Relaxed structures from a DFT study of Nb on Hf's site in HfO2 (Pca21)

They can include metastable forms and reference structures, such as a clean host or a free molecule. Learned potentials proposed many of the starting structures, and made any amorphous part.

A periodic cell (Hf31NbO64, charge -4, atomic moments summing to 0.8 μB), relaxed in r2SCAN:
96
Lattice="10.4923 0 0 5.2462 -10.0601 0 5.2462 0 -10.1175" pbc="T T T"
Hf 15.877 -3.894 -10.116
Hf 10.638 -3.809 -10.108
Hf 13.058 -6.455 -9.881
Nb 11.012 -8.554 -9.773
O 14.526 -9.901 -8.899
O 19.746 -9.849 -8.888
O 17.149 -5.225 -8.855
O 9.271 -4.829 -8.886
O 11.888 -0.176 -8.892
O 11.909 -5.107 -8.789
O 14.529 -4.834 -8.823
O 6.626 -0.305 -8.807
O 16.404 -7.898 -8.301
O 8.546 -7.168 -8.284
O 5.938 -2.889 -8.27
O 11.223 -2.822 -8.305
O 8.581 -2.189 -8.326
O 13.834 -2.156 -8.289
O 13.784 -7.098 -8.026
Hf 12.92 -8.889 -7.583
Hf 18.223 -8.903 -7.647
O 10.998 -8.196 -7.627
Hf 10.381 -6.263 -7.625
Hf 15.591 -6.173 -7.573
Hf 7.708 -3.858 -7.602
Hf 12.992 -3.846 -7.57
Hf 10.313 -1.174 -7.619
Hf 5.086 -1.132 -7.625
O 9.1 -9.88 -6.354
O 14.379 -9.898 -6.367
O 9.112 -4.838 -6.355
O 11.751 -0.225 -6.391
O 11.756 -5.257 -6.305
O 6.486 -5.228 -6.31
O 14.378 -4.802 -6.292
O 6.518 -0.283 -6.28
O 7.215 -7.913 -5.829
O 15.096 -7.173 -5.754
O 7.206 -2.892 -5.761
O 12.428 -2.876 -5.76
O 4.564 -2.18 -5.766
O 9.815 -2.192 -5.798
O 9.813 -7.135 -5.673
O 12.522 -7.954 -5.584
Hf 15.925 -8.912 -5.151
Hf 10.712 -8.855 -5.129
Hf 8.067 -6.21 -5.07
Hf 10.681 -3.887 -5.053
Hf 8.069 -1.182 -5.054
Hf 13.32 -1.182 -5.089
Hf 13.347 -6.202 -5.029
Hf 5.451 -3.859 -5.024
O 9.309 -9.883 -3.858
O 14.561 -9.882 -3.855
O 11.902 -0.212 -3.875
O 6.728 -5.198 -3.772
O 11.942 -5.206 -3.784
O 9.316 -4.872 -3.813
O 14.591 -4.869 -3.769
O 6.682 -0.188 -3.783
O 5.934 -7.896 -3.44
O 8.576 -7.218 -3.286
O 5.95 -2.827 -3.251
O 3.321 -2.175 -3.262
O 8.586 -2.216 -3.277
O 11.153 -7.894 -3.209
O 13.822 -7.187 -3.232
O 11.188 -2.861 -3.239
Hf 7.64 -8.899 -2.616
Hf 5.074 -1.146 -2.551
Hf 12.929 -8.862 -2.536
Hf 5.142 -6.309 -2.454
Hf 10.255 -6.215 -2.479
Hf 7.715 -3.865 -2.471
Hf 12.943 -3.854 -2.511
Hf 10.311 -1.145 -2.491
O 14.156 -10.033 -1.417
O 9.039 -9.817 -1.315
O 11.701 -5.248 -1.259
O 3.811 -4.823 -1.263
O 9.125 -4.776 -1.294
O 1.255 -0.207 -1.334
O 6.367 -0.157 -1.274
O 6.965 -7.649 -1.169
O 6.384 -5.118 -1.235
O 4.424 -7.255 -0.825
O 12.354 -7.881 -0.71
O 9.674 -7.208 -0.656
O 1.904 -2.864 -0.712
O 7.149 -2.799 -0.725
O 9.805 -2.171 -0.683
O 4.507 -2.141 -0.746
Hf 10.62 -8.874 -0.021
Hf 13.327 -6.212 -0.017
Hf 2.734 -1.102 -0.043
Hf 8.055 -1.132 -0.006

A periodic cell (Hf63NbO128, charge +1), relaxed in r2SCAN:
192
Lattice="0 10.0601 10.1175 0 10.0601 -10.1175 -10.4923 10.0601 0" pbc="T T T"
O -1.142 10.277 -8.889
O -9.072 19.948 -8.867
O -3.83 14.904 -8.846
O -6.452 15.276 -8.846
O -1.925 12.925 -8.293
O -7.161 17.945 -8.3
Hf -0.161 8.882 -7.58
Hf -2.805 11.253 -7.561
Hf -5.428 13.915 -7.57
Hf -8.041 16.257 -7.576
O -1.417 10.243 -6.34
O -4.041 14.904 -6.318
O -6.664 15.277 -6.317
O -9.282 19.935 -6.33
O -0.704 7.889 -5.781
O -3.336 12.237 -5.77
O -5.957 12.914 -5.767
O -0.711 12.906 -5.786
O -8.576 17.266 -5.775
O -3.329 17.264 -5.771
O -5.95 17.946 -5.771
O -8.59 22.306 -5.81
Hf -2.451 8.888 -5.052
Hf -7.697 13.915 -5.052
Hf -10.319 16.272 -5.056
Hf -10.318 21.291 -5.051
Hf -5.078 11.23 -5.045
Hf -2.45 13.918 -5.046
Hf -5.075 16.263 -5.045
Hf -7.692 18.943 -5.047
O -1.202 5.222 -3.792
O -3.831 9.871 -3.789
O -6.457 10.25 -3.785
O -1.208 10.243 -3.799
O -9.083 14.898 -3.788
O -3.831 14.901 -3.789
O -6.456 15.272 -3.788
O -1.207 15.276 -3.791
O -9.074 19.932 -3.796
O -3.831 19.933 -3.791
O -6.45 20.303 -3.79
O -9.076 24.962 -3.793
O -9.782 22.295 -3.254
O -1.916 7.879 -3.25
O -4.544 12.232 -3.241
O -7.171 12.917 -3.234
O -1.916 12.912 -3.248
O -9.784 17.259 -3.242
O -4.54 17.262 -3.241
O -7.161 17.942 -3.243
O -1.92 17.95 -3.236
O -7.161 22.968 -3.249
Hf -0.157 3.872 -2.554
Hf -2.793 6.202 -2.512
Hf -5.418 8.88 -2.522
Hf -0.174 8.884 -2.523
Hf -8.035 11.236 -2.525
Hf -2.797 11.233 -2.518
Hf -5.416 13.916 -2.518
Hf -0.172 13.911 -2.519
Hf -8.037 16.267 -2.518
Hf -2.799 16.259 -2.52
Hf -5.417 18.945 -2.518
Hf -8.042 21.289 -2.518
O -1.413 5.152 -1.258
O -4.047 9.87 -1.259
O -6.687 10.229 -1.259
O -1.418 10.238 -1.263
O -9.287 14.873 -1.253
O -4.042 14.904 -1.257
O -6.662 15.276 -1.259
O -1.418 15.276 -1.261
O -9.287 19.925 -1.259
O -4.028 19.934 -1.261
O -6.659 20.305 -1.259
O -9.287 24.968 -1.262
O -0.661 2.761 -0.671
O -3.321 7.194 -0.709
O -5.946 7.883 -0.711
O -0.712 7.865 -0.725
O -8.599 12.197 -0.664
O -3.333 12.236 -0.714
O -5.972 12.901 -0.719
O -0.706 12.911 -0.715
O -8.574 17.25 -0.71
O -3.328 17.266 -0.713
O -5.951 17.945 -0.714
O -0.711 17.948 -0.722
O -8.576 22.293 -0.717
O -3.315 22.3 -0.715
O -5.949 22.974 -0.714
O -8.587 27.345 -0.733
Hf -2.483 3.862 0.033
Hf -5.076 6.203 0.009
Hf -7.68 8.868 0.026
Hf -2.449 8.883 0.013
Nb -10.318 11.239 -0.011
Hf -5.068 11.232 0.014
Hf -7.688 13.924 0.02
Hf -2.447 13.914 0.012
Hf -10.316 16.259 0.014
Hf -5.073 16.266 0.012
Hf -7.693 18.942 0.011
Hf -2.45 18.941 0.004
Hf -10.318 21.292 0.011
Hf -5.071 21.293 0.011
Hf -7.698 23.971 0.011
Hf -10.321 26.32 0.005
O -1.204 5.211 1.269
O -3.824 9.871 1.271
O -6.443 10.243 1.273
O -1.202 10.242 1.269
O -9.078 14.896 1.275
O -3.826 14.907 1.271
O -6.454 15.27 1.267
O -1.206 15.284 1.271
O -9.07 19.931 1.274
O -3.802 19.949 1.271
O -6.441 20.302 1.27
O -9.076 24.966 1.266
O -9.815 12.211 1.738
O -4.539 7.2 1.817
O -1.913 7.885 1.818
O -4.541 12.235 1.815
O -7.171 12.915 1.819
O -1.916 12.917 1.818
O -9.787 17.261 1.813
O -4.535 17.27 1.813
O -7.16 17.943 1.817
O -1.914 17.97 1.813
O -9.786 22.293 1.819
O -4.543 22.301 1.814
O -7.167 22.975 1.819
O -9.779 27.329 1.808
Hf -0.176 3.86 2.541
Hf -2.795 6.211 2.546
Hf -5.408 8.883 2.544
Hf -0.169 8.885 2.543
Hf -8.027 11.225 2.534
Hf -2.793 11.234 2.538
Hf -5.414 13.917 2.545
Hf -0.173 13.915 2.538
Hf -8.043 16.267 2.542
Hf -2.794 16.27 2.538
Hf -5.416 18.945 2.545
Hf -8.043 21.293 2.544
O -1.414 5.212 3.794
O -4.038 9.875 3.8
O -6.663 10.246 3.797
O -1.416 10.249 3.801
O -9.289 14.904 3.797
O -4.038 14.907 3.799
O -6.664 15.276 3.798
O -1.417 15.277 3.799
O -9.288 19.931 3.811
O -4.043 19.937 3.8
O -6.665 20.304 3.801
O -9.286 24.964 3.798
O -0.709 7.885 4.348
O -3.328 12.235 4.347
O -5.953 12.914 4.344
O -8.577 17.263 4.344
O -3.329 17.268 4.341
O -5.952 17.946 4.349
O -0.704 12.918 4.354
O -8.577 22.291 4.353
Hf -2.453 8.888 5.067
Hf -5.073 11.235 5.071
Hf -7.697 13.914 5.067
Hf -2.452 13.916 5.068
Hf -10.32 16.262 5.066
Hf -5.072 16.265 5.072
Hf -7.697 18.942 5.07
Hf -10.321 21.294 5.073
O -1.21 10.245 6.334
O -3.824 14.904 6.332
O -6.451 15.275 6.326
O -9.073 19.925 6.354
O -4.534 12.237 6.876
O -1.904 12.919 6.891
O -9.787 17.263 6.87
O -4.535 17.259 6.88
O -7.159 17.941 6.871
O -9.78 22.294 6.883
Hf -0.186 8.871 7.591
Hf -2.8 11.239 7.592
Hf -5.424 13.916 7.597
Hf -8.041 16.258 7.592
O -1.397 10.276 8.875
O -4.046 14.902 8.861
O -6.667 15.276 8.859
O -9.349 19.988 8.891

A periodic cell (Hf63NbO128, charge -1, atomic moments summing to 1.6 μB), relaxed in r2SCAN:
192
Lattice="0 10.0601 10.1175 0 10.0601 -10.1175 -10.4923 10.0601 0" pbc="T T T"
O -3.833 14.908 -8.852
O -6.454 15.276 -8.854
O -1.274 10.24 -8.82
O -9.088 19.872 -8.803
O -1.918 12.923 -8.29
O -7.161 17.94 -8.296
Hf -0.181 8.899 -7.591
Hf -2.795 11.224 -7.592
Hf -5.415 13.918 -7.587
Hf -8.049 16.268 -7.581
O -1.418 10.251 -6.308
O -4.041 14.905 -6.322
O -6.666 15.275 -6.324
O -9.293 19.934 -6.303
O -0.707 7.886 -5.768
O -3.326 12.234 -5.77
O -5.949 12.918 -5.784
O -0.701 12.923 -5.766
O -8.574 17.264 -5.771
O -3.329 17.268 -5.776
O -5.952 17.948 -5.77
O -8.57 22.291 -5.759
Hf -2.445 8.884 -5.051
Hf -5.074 11.24 -5.052
Hf -2.45 13.915 -5.053
Hf -5.072 16.266 -5.054
Hf -7.701 18.949 -5.052
Hf -7.697 13.914 -5.048
Hf -10.321 16.262 -5.046
Hf -10.321 21.297 -5.049
O -1.204 5.213 -3.787
O -3.827 9.876 -3.794
O -6.449 10.243 -3.797
O -1.205 10.249 -3.785
O -9.061 14.918 -3.795
O -3.825 14.909 -3.792
O -6.445 15.283 -3.794
O -1.204 15.278 -3.791
O -9.074 19.938 -3.785
O -3.827 19.937 -3.792
O -6.452 20.311 -3.792
O -9.074 24.968 -3.789
O -7.146 12.913 -3.264
O -1.911 17.944 -3.255
O -1.92 7.889 -3.24
O -4.536 12.236 -3.245
O -1.917 12.919 -3.243
O -9.788 17.272 -3.246
O -4.54 17.268 -3.246
O -7.165 17.952 -3.244
O -9.789 22.297 -3.238
O -7.166 22.983 -3.243
Hf -0.177 3.836 -2.495
Hf -2.796 6.202 -2.522
Hf -5.422 8.894 -2.52
Hf -0.173 8.888 -2.52
Hf -8.062 11.247 -2.512
Hf -2.797 11.236 -2.523
Hf -5.42 13.916 -2.524
Hf -0.173 13.922 -2.522
Hf -8.045 16.266 -2.523
Hf -2.792 16.273 -2.518
Hf -5.418 18.949 -2.523
Hf -8.043 21.3 -2.522
O -1.422 5.248 -1.256
O -4.034 9.875 -1.264
O -6.642 10.266 -1.265
O -1.418 10.252 -1.262
O -9.292 14.931 -1.268
O -4.04 14.906 -1.265
O -6.664 15.281 -1.265
O -1.419 15.275 -1.263
O -9.289 19.94 -1.263
O -4.051 19.936 -1.264
O -6.668 20.308 -1.265
O -9.289 24.96 -1.26
O -8.556 12.287 -0.789
O -0.739 2.897 -0.739
O -3.335 7.21 -0.717
O -5.956 7.889 -0.718
O -0.705 7.899 -0.71
O -3.328 12.234 -0.716
O -5.938 12.931 -0.713
O -0.708 12.918 -0.716
O -8.58 17.276 -0.717
O -3.332 17.268 -0.716
O -5.955 17.948 -0.716
O -0.705 17.937 -0.715
O -8.576 22.296 -0.713
O -3.339 22.289 -0.715
O -5.956 22.976 -0.72
O -8.564 27.304 -0.693
Hf -2.432 3.843 0.004
Hf -5.074 6.205 0.008
Hf -7.703 8.9 0.003
Hf -2.454 8.888 0.006
Nb -10.292 11.213 0.035
Hf -5.08 11.238 0.001
Hf -7.705 13.917 0
Hf -2.454 13.919 0.005
Hf -10.327 16.268 0.006
Hf -5.072 16.267 0.006
Hf -7.7 18.949 0.007
Hf -2.443 18.958 0.011
Hf -10.323 21.296 0.006
Hf -5.077 21.294 0.005
Hf -7.695 23.981 0.005
Hf -10.319 26.329 0.015
O -1.207 5.222 1.272
O -3.835 9.876 1.265
O -6.463 10.249 1.263
O -1.211 10.249 1.264
O -9.077 14.908 1.264
O -3.832 14.902 1.265
O -6.452 15.286 1.269
O -1.208 15.268 1.265
O -9.082 19.934 1.263
O -3.856 19.922 1.263
O -6.463 20.311 1.265
O -9.076 24.956 1.268
O -4.54 7.209 1.814
O -1.921 7.887 1.811
O -9.756 12.247 1.845
O -4.542 12.234 1.814
O -7.158 12.912 1.803
O -1.92 12.914 1.808
O -9.787 17.267 1.816
O -4.546 17.261 1.818
O -7.168 17.949 1.814
O -1.915 17.93 1.811
O -9.79 22.294 1.809
O -4.539 22.294 1.81
O -7.16 22.976 1.807
O -9.801 27.307 1.829
Hf -0.174 3.852 2.536
Hf -2.798 6.2 2.534
Hf -5.428 8.887 2.536
Hf -0.176 8.887 2.533
Hf -8.056 11.232 2.535
Hf -2.801 11.236 2.537
Hf -5.426 13.916 2.531
Hf -0.174 13.917 2.537
Hf -8.045 16.264 2.536
Hf -2.797 16.264 2.536
Hf -5.422 18.949 2.533
Hf -8.042 21.296 2.531
O -1.418 5.222 3.8
O -4.044 9.874 3.795
O -6.665 10.247 3.796
O -1.421 10.244 3.79
O -9.289 14.908 3.799
O -4.044 14.903 3.795
O -6.667 15.277 3.795
O -1.421 15.278 3.795
O -9.286 19.934 3.788
O -4.041 19.934 3.795
O -6.664 20.307 3.793
O -9.291 24.963 3.798
O -0.705 7.888 4.338
O -3.333 12.237 4.339
O -5.954 12.918 4.342
O -0.714 12.913 4.327
O -8.574 17.268 4.346
O -3.331 17.264 4.344
O -5.955 17.947 4.342
O -8.573 22.299 4.322
Hf -2.446 8.887 5.069
Hf -5.074 11.237 5.066
Hf -7.699 13.918 5.067
Hf -2.447 13.916 5.069
Hf -10.32 16.272 5.073
Hf -5.075 16.267 5.066
Hf -7.698 18.954 5.072
Hf -10.318 21.298 5.057
O -1.202 10.253 6.317
O -3.83 14.906 6.322
O -6.452 15.279 6.326
O -9.084 19.944 6.317
O -9.776 22.322 6.82
O -4.545 12.236 6.869
O -1.922 12.91 6.858
O -9.788 17.271 6.88
O -4.543 17.269 6.87
O -7.166 17.95 6.876
Hf -0.168 8.909 7.614
Hf -2.788 11.233 7.6
Hf -5.416 13.917 7.595
Hf -8.048 16.273 7.605
O -1.44 10.21 8.828
O -9.214 19.875 8.848
O -4.041 14.906 8.852
O -6.662 15.277 8.851

A periodic cell (Hf63NbO128, charge -3, atomic moments summing to 1.6 μB), relaxed in r2SCAN:
192
Lattice="0 10.0601 10.1175 0 10.0601 -10.1175 -10.4923 10.0601 0" pbc="T T T"
O -1.224 10.262 -8.876
O -3.846 14.917 -8.86
O -6.452 15.288 -8.864
O -9.103 19.801 -8.789
O -1.951 12.971 -8.253
O -7.151 17.942 -8.306
Hf -0.183 8.925 -7.609
Hf -2.755 11.226 -7.625
Hf -5.407 13.926 -7.608
Hf -8.047 16.291 -7.58
O -1.401 10.264 -6.326
O -4.04 14.91 -6.327
O -6.659 15.279 -6.335
O -9.263 19.907 -6.294
O -0.703 7.887 -5.758
O -3.305 12.235 -5.763
O -5.931 12.917 -5.825
O -8.559 17.259 -5.766
O -3.333 17.271 -5.791
O -5.952 17.95 -5.775
O -0.705 12.995 -5.64
O -8.509 22.271 -5.619
Hf -2.428 8.899 -5.059
Hf -5.057 11.255 -5.07
Hf -7.691 13.916 -5.071
Hf -5.076 16.268 -5.054
Hf -7.702 18.968 -5.067
Hf -10.289 21.327 -5.087
Hf -2.464 13.927 -5.029
Hf -10.309 16.264 -5.024
O -1.157 5.183 -3.769
O -3.82 9.884 -3.805
O -6.437 10.228 -3.843
O -1.2 10.27 -3.808
O -9.014 14.913 -3.779
O -3.834 14.924 -3.782
O -6.434 15.274 -3.803
O -1.203 15.291 -3.783
O -9.081 19.944 -3.789
O -3.836 19.931 -3.806
O -6.46 20.327 -3.8
O -9.065 24.983 -3.772
O -7.1 12.877 -3.356
O -4.546 17.279 -3.254
O -1.911 17.926 -3.297
O -1.913 7.894 -3.249
O -4.537 12.241 -3.242
O -1.943 12.95 -3.197
O -9.783 17.286 -3.249
O -7.174 17.958 -3.243
O -9.811 22.293 -3.205
O -7.174 23.015 -3.198
Hf -8.069 11.222 -2.628
Hf -2.768 6.196 -2.52
Hf -5.418 8.897 -2.541
Hf -0.165 8.905 -2.544
Hf -2.798 11.247 -2.535
Hf -5.46 13.924 -2.504
Hf -0.175 13.932 -2.523
Hf -8.035 16.258 -2.485
Hf -2.799 16.287 -2.517
Hf -5.438 18.953 -2.531
Hf -8.054 21.314 -2.536
Hf -0.081 3.742 -2.422
O -1.559 20.162 -1.395
O -4.031 9.874 -1.277
O -6.643 10.311 -1.313
O -1.42 10.266 -1.278
O -4.049 14.892 -1.256
O -9.342 15.028 -1.258
O -6.663 15.264 -1.272
O -1.425 15.286 -1.261
O -9.298 19.954 -1.277
O -4.112 19.954 -1.267
O -6.692 20.319 -1.273
O -9.292 24.979 -1.253
O -1.442 5.239 -1.247
O -8.711 12.537 -1.216
O -0.713 2.901 -0.671
O -3.333 7.221 -0.724
O -5.959 7.916 -0.741
O -0.71 7.911 -0.727
O -3.336 12.238 -0.714
O -5.993 12.902 -0.664
O -0.708 12.934 -0.71
O -8.586 17.305 -0.701
O -3.344 17.272 -0.729
O -5.963 17.944 -0.72
O -0.702 17.935 -0.72
O -8.573 22.307 -0.711
O -3.334 22.294 -0.722
O -5.949 22.997 -0.719
O -8.57 27.345 -0.701
Hf -2.425 3.842 0.007
Hf -5.082 6.23 -0.007
Hf -2.45 8.901 -0.011
Hf -7.716 8.984 -0.017
Hf -5.073 11.227 -0.006
Hf -2.456 13.928 -0.003
Hf -5.104 16.246 -0.003
Hf -10.347 16.281 0.011
Hf -7.698 18.956 -0.001
Hf -2.441 18.974 -0.003
Hf -10.322 21.308 -0.011
Hf -5.081 21.311 -0.004
Hf -7.695 23.997 -0.004
Hf -10.311 26.349 0.021
Hf -7.776 13.721 0.148
Nb -9.879 11.446 0.229
O -6.421 10.227 1.245
O -1.203 10.257 1.241
O -9.079 19.944 1.236
O -1.235 5.252 1.275
O -3.818 9.887 1.255
O -9.12 14.883 1.303
O -3.829 14.913 1.266
O -6.464 15.289 1.279
O -1.211 15.278 1.264
O -3.843 19.932 1.253
O -6.449 20.311 1.252
O -9.067 24.959 1.272
O -4.533 7.218 1.797
O -1.918 7.893 1.793
O -4.556 12.242 1.823
O -1.923 12.922 1.793
O -9.775 17.268 1.82
O -4.544 17.261 1.814
O -1.911 17.939 1.813
O -7.166 17.958 1.823
O -9.79 22.3 1.796
O -4.53 22.296 1.803
O -7.15 22.98 1.781
O -9.808 27.295 1.843
O -7.161 13.012 2.029
O -9.934 12.133 2.305
Hf -2.802 6.204 2.518
Hf -5.425 8.892 2.535
Hf -0.175 8.884 2.506
Hf -8.076 11.263 2.509
Hf -2.803 11.25 2.527
Hf -0.17 13.929 2.526
Hf -8.035 16.25 2.528
Hf -2.788 16.273 2.538
Hf -5.405 18.953 2.521
Hf -8.03 21.301 2.5
Hf -0.206 3.884 2.596
Hf -5.397 13.949 2.565
O -1.417 10.235 3.749
O -9.265 19.92 3.736
O -1.425 5.241 3.81
O -4.027 9.88 3.783
O -6.63 10.254 3.781
O -9.271 14.913 3.827
O -4.016 14.923 3.811
O -6.638 15.318 3.812
O -1.41 15.283 3.803
O -4.023 19.946 3.778
O -6.65 20.317 3.765
O -9.294 24.959 3.807
O -0.695 7.891 4.316
O -3.313 12.237 4.345
O -0.722 12.9 4.281
O -8.564 17.264 4.344
O -3.322 17.284 4.338
O -5.929 17.961 4.336
O -8.558 22.298 4.27
O -5.9 12.969 4.414
Hf -7.682 18.947 5.028
Hf -10.324 21.276 4.98
Hf -2.445 8.888 5.052
Hf -5.074 11.24 5.052
Hf -7.675 13.933 5.084
Hf -2.409 13.915 5.093
Hf -10.313 16.286 5.089
Hf -5.057 16.278 5.071
O -9.09 19.918 6.248
O -1.201 10.251 6.261
O -3.805 14.915 6.327
O -6.433 15.297 6.336
O -9.791 22.296 6.668
O -4.556 12.243 6.867
O -1.9 12.905 6.885
O -9.792 17.282 6.883
O -4.533 17.276 6.87
O -7.162 17.957 6.853
Hf -0.184 8.942 7.617
Hf -2.801 11.228 7.587
Hf -5.411 13.927 7.592
Hf -8.051 16.301 7.613
O -4.05 14.925 8.847
O -9.228 19.945 8.791
O -6.665 15.299 8.854

A periodic cell (Hf63NbO128, charge -2, atomic moments summing to 2.4 μB), relaxed in r2SCAN:
192
Lattice="0 10.0601 10.1175 0 10.0601 -10.1175 -10.4923 10.0601 0" pbc="T T T"
O -3.841 14.909 -8.856
O -6.451 15.277 -8.859
O -1.241 10.243 -8.845
O -9.074 19.803 -8.76
O -1.936 12.95 -8.269
O -7.147 17.928 -8.299
Hf -0.18 8.904 -7.595
Hf -2.77 11.221 -7.61
Hf -5.411 13.917 -7.595
Hf -8.047 16.273 -7.579
O -1.406 10.26 -6.313
O -4.042 14.908 -6.325
O -6.66 15.275 -6.327
O -9.278 19.911 -6.277
O -0.708 7.886 -5.757
O -3.314 12.232 -5.766
O -5.937 12.916 -5.795
O -8.566 17.256 -5.761
O -3.334 17.271 -5.784
O -5.955 17.949 -5.772
O -0.705 12.97 -5.675
O -8.52 22.265 -5.653
Hf -2.439 8.891 -5.055
Hf -5.06 11.241 -5.065
Hf -7.691 13.915 -5.056
Hf -5.074 16.273 -5.053
Hf -7.708 18.956 -5.053
Hf -10.305 21.313 -5.062
Hf -2.457 13.918 -5.036
Hf -10.316 16.261 -5.044
O -1.198 5.209 -3.788
O -3.822 9.879 -3.797
O -6.44 10.236 -3.814
O -1.202 10.259 -3.793
O -9.047 14.919 -3.795
O -3.832 14.918 -3.788
O -6.443 15.287 -3.794
O -1.204 15.284 -3.782
O -9.081 19.935 -3.774
O -3.832 19.931 -3.797
O -6.458 20.319 -3.795
O -9.074 24.976 -3.773
O -4.532 12.239 -3.251
O -7.12 12.905 -3.298
O -1.907 17.928 -3.286
O -1.918 7.897 -3.24
O -1.935 12.937 -3.209
O -9.792 17.273 -3.244
O -4.545 17.275 -3.246
O -7.173 17.957 -3.241
O -9.803 22.291 -3.21
O -7.171 23 -3.214
Hf -8.05 11.228 -2.556
Hf -0.165 3.814 -2.488
Hf -2.791 6.203 -2.525
Hf -5.415 8.892 -2.527
Hf -0.168 8.898 -2.527
Hf -2.792 11.237 -2.525
Hf -5.42 13.919 -2.522
Hf -0.177 13.925 -2.517
Hf -8.048 16.27 -2.522
Hf -2.79 16.282 -2.522
Hf -5.429 18.955 -2.524
Hf -8.05 21.304 -2.525
O -1.536 20.184 -1.36
O -1.422 5.256 -1.263
O -4.029 9.875 -1.27
O -6.623 10.285 -1.28
O -1.415 10.255 -1.268
O -4.036 14.911 -1.263
O -9.294 14.95 -1.266
O -6.665 15.286 -1.27
O -1.421 15.28 -1.26
O -9.296 19.943 -1.26
O -4.101 19.952 -1.262
O -6.688 20.311 -1.264
O -9.289 24.964 -1.254
O -8.499 12.351 -0.912
O -0.712 2.909 -0.736
O -3.334 7.218 -0.722
O -5.956 7.897 -0.729
O -0.706 7.902 -0.71
O -3.321 12.23 -0.712
O -5.914 12.949 -0.697
O -0.703 12.926 -0.706
O -8.583 17.279 -0.712
O -3.336 17.274 -0.725
O -5.96 17.947 -0.713
O -0.698 17.93 -0.708
O -8.573 22.297 -0.706
O -3.335 22.292 -0.716
O -5.951 22.987 -0.718
O -8.559 27.304 -0.681
Hf -2.413 3.838 0.001
Hf -5.076 6.212 0
Hf -7.707 8.931 -0.008
Hf -2.452 8.894 0.002
Hf -5.078 11.242 -0.003
Hf -7.705 13.923 0.005
Hf -2.452 13.92 0.002
Hf -10.334 16.265 0.003
Hf -5.072 16.269 0.002
Hf -7.704 18.949 0.003
Hf -2.439 18.969 0.007
Hf -10.322 21.302 0.003
Hf -5.082 21.304 0.005
Hf -7.696 23.986 0.003
Hf -10.316 26.335 0.024
Nb -10.053 11.346 0.218
O -1.225 5.243 1.266
O -3.832 9.88 1.26
O -6.45 10.242 1.251
O -1.208 10.252 1.256
O -9.095 14.89 1.282
O -3.832 14.906 1.262
O -6.455 15.299 1.271
O -1.212 15.267 1.266
O -9.08 19.936 1.255
O -3.85 19.926 1.26
O -6.458 20.307 1.261
O -9.071 24.949 1.274
O -4.535 7.209 1.805
O -1.921 7.893 1.807
O -4.55 12.236 1.821
O -7.178 12.933 1.82
O -1.924 12.915 1.808
O -9.786 17.265 1.814
O -4.541 17.264 1.814
O -1.913 17.927 1.82
O -7.169 17.953 1.819
O -9.79 22.292 1.811
O -4.536 22.29 1.813
O -7.155 22.973 1.798
O -9.807 27.284 1.85
O -9.849 12.19 2.205
Hf -2.8 6.203 2.524
Hf -5.43 8.887 2.529
Hf -0.176 8.888 2.523
Hf -2.803 11.236 2.532
Hf -5.431 13.922 2.533
Hf -0.172 13.918 2.533
Hf -8.048 16.263 2.539
Hf -2.795 16.264 2.538
Hf -5.416 18.95 2.531
Hf -8.039 21.297 2.522
Hf -0.2 3.884 2.584
Hf -8.061 11.231 2.552
O -1.427 5.235 3.809
O -4.04 9.876 3.789
O -6.647 10.24 3.793
O -1.418 10.242 3.773
O -9.282 14.915 3.823
O -4.044 14.905 3.793
O -6.663 15.285 3.796
O -1.418 15.277 3.797
O -9.28 19.933 3.768
O -4.029 19.933 3.786
O -6.657 20.312 3.782
O -9.295 24.958 3.801
O -0.699 7.891 4.326
O -3.328 12.234 4.339
O -5.945 12.927 4.345
O -0.714 12.912 4.318
O -8.571 17.269 4.347
O -3.326 17.266 4.345
O -5.945 17.948 4.337
O -8.565 22.298 4.31
Hf -10.318 21.292 5.039
Hf -2.442 8.887 5.064
Hf -5.074 11.236 5.06
Hf -7.691 13.927 5.088
Hf -2.442 13.912 5.07
Hf -10.32 16.287 5.093
Hf -5.071 16.268 5.063
Hf -7.691 18.952 5.055
O -1.2 10.257 6.291
O -3.824 14.91 6.318
O -6.444 15.285 6.327
O -9.085 19.939 6.278
O -9.773 22.312 6.792
O -4.558 12.242 6.861
O -1.924 12.913 6.86
O -9.787 17.277 6.889
O -4.539 17.27 6.866
O -7.164 17.955 6.867
Hf -0.174 8.937 7.632
Hf -2.796 11.226 7.597
Hf -5.412 13.923 7.595
Hf -8.049 16.289 7.616
O -4.039 14.913 8.847
O -9.196 19.871 8.806
O -6.659 15.283 8.854
